Relaxed structures: InAl3N4

Biaxial strain was applied to InAl3N4 in the (0001) plane. Positive strain is tensile. Indices refer to the conventional cell of the ordered crystal (R3m). The atoms and the rest of the lattice relaxed, so that the only stress is the imposed one.

InAl3N4 (R3m), relaxed in PBEsol (Quantum ESPRESSO):
{"group": "R3m", "cell": {"a": 3.193, "c": 31.659}, "sites": [["Al", "3a", 0, 0, 0.2459], ["Al", "3a", 0, 0, 0.5003], ["Al", "3a", 0, 0, 0.7545], ["In", "3a", 0, 0, 0.0009], ["N", "3a", 0, 0, 0.0694], ["N", "3a", 0, 0, 0.3047], ["N", "3a", 0, 0, 0.5601], ["N", "3a", 0, 0, 0.8143]]}

InAl3N4 (R3m), +1.2% biaxial strain in the (0001) plane, relaxed in PBEsol (Quantum ESPRESSO):
{"group": "R3m", "cell": {"a": 3.231, "c": 31.493}, "sites": [["Al", "3a", 0, 0, 0.2458], ["Al", "3a", 0, 0, 0.5002], ["Al", "3a", 0, 0, 0.7543], ["In", "3a", 0, 0, 0.0005], ["N", "3a", 0, 0, 0.0695], ["N", "3a", 0, 0, 0.305], ["N", "3a", 0, 0, 0.5603], ["N", "3a", 0, 0, 0.8145]]}

InAl3N4 (R3m), +1.2% biaxial strain in the (0001) plane, relaxed in r2SCAN (VASP):
{"group": "R3m", "cell": {"a": 3.228, "c": 31.526}, "sites": [["Al", "3a", 0, 0, 0.2454], ["Al", "3a", 0, 0, 0.4998], ["Al", "3a", 0, 0, 0.7543], ["In", "3a", 0, 0, 0.9995], ["N", "3a", 0, 0, 0.1855], ["N", "3a", 0, 0, 0.4399], ["N", "3a", 0, 0, 0.6954], ["N", "3a", 0, 0, 0.9302]]}

InAl3N4 (R3m), +2.4% biaxial strain in the (0001) plane, relaxed in PBEsol (Quantum ESPRESSO):
{"group": "R3m", "cell": {"a": 3.27, "c": 31.329}, "sites": [["Al", "3a", 0, 0, 0.2457], ["Al", "3a", 0, 0, 0.5], ["Al", "3a", 0, 0, 0.7541], ["In", "3a", 0, 0, 0.0001], ["N", "3a", 0, 0, 0.0696], ["N", "3a", 0, 0, 0.3053], ["N", "3a", 0, 0, 0.5605], ["N", "3a", 0, 0, 0.8146]]}

InAl3N4 (R3m), +2.4% biaxial strain in the (0001) plane, relaxed in r2SCAN (VASP):
{"group": "R3m", "cell": {"a": 3.267, "c": 31.374}, "sites": [["Al", "3a", 0, 0, 0.2456], ["Al", "3a", 0, 0, 0.4999], ["Al", "3a", 0, 0, 0.7544], ["In", "3a", 0, 0, 0.9999], ["N", "3a", 0, 0, 0.1854], ["N", "3a", 0, 0, 0.4397], ["N", "3a", 0, 0, 0.6951], ["N", "3a", 0, 0, 0.9301]]}

InAl3N4 (R3m), +3.6% biaxial strain in the (0001) plane, relaxed in PBEsol (Quantum ESPRESSO):
{"group": "R3m", "cell": {"a": 3.308, "c": 31.167}, "sites": [["Al", "3a", 0, 0, 0.2457], ["Al", "3a", 0, 0, 0.4999], ["Al", "3a", 0, 0, 0.7539], ["In", "3a", 0, 0, 0.9997], ["N", "3a", 0, 0, 0.0696], ["N", "3a", 0, 0, 0.3056], ["N", "3a", 0, 0, 0.5608], ["N", "3a", 0, 0, 0.8148]]}

InAl3N4 (R3m), +3.6% biaxial strain in the (0001) plane, relaxed in r2SCAN (VASP):
{"group": "R3m", "cell": {"a": 3.305, "c": 31.224}, "sites": [["Al", "3a", 0, 0, 0.2456], ["Al", "3a", 0, 0, 0.5], ["Al", "3a", 0, 0, 0.7542], ["In", "3a", 0, 0, 0.9998], ["N", "3a", 0, 0, 0.0699], ["N", "3a", 0, 0, 0.3052], ["N", "3a", 0, 0, 0.5605], ["N", "3a", 0, 0, 0.8147]]}

InAl3N4 (R3m), +3.6% biaxial strain in the (0001) plane, other dimensions held, relaxed in PBEsol (Quantum ESPRESSO):
{"group": "R3m", "cell": {"a": 3.308, "c": 31.659}, "sites": [["Al", "3a", 0, 0, 0.2459], ["Al", "3a", 0, 0, 0.5001], ["Al", "3a", 0, 0, 0.7541], ["In", "3a", 0, 0, 0.9999], ["N", "3a", 0, 0, 0.0694], ["N", "3a", 0, 0, 0.3054], ["N", "3a", 0, 0, 0.5605], ["N", "3a", 0, 0, 0.8146]]}

InAl3N4 (R3m), +3.6% biaxial strain in the (0001) plane, other dimensions held, relaxed in r2SCAN (VASP):
{"group": "R3m", "cell": {"a": 3.305, "c": 31.68}, "sites": [["Al", "3a", 0, 0, 0.2458], ["Al", "3a", 0, 0, 0.5002], ["Al", "3a", 0, 0, 0.7544], ["In", "3a", 0, 0, 0.9999], ["N", "3a", 0, 0, 0.0698], ["N", "3a", 0, 0, 0.305], ["N", "3a", 0, 0, 0.5603], ["N", "3a", 0, 0, 0.8146]]}
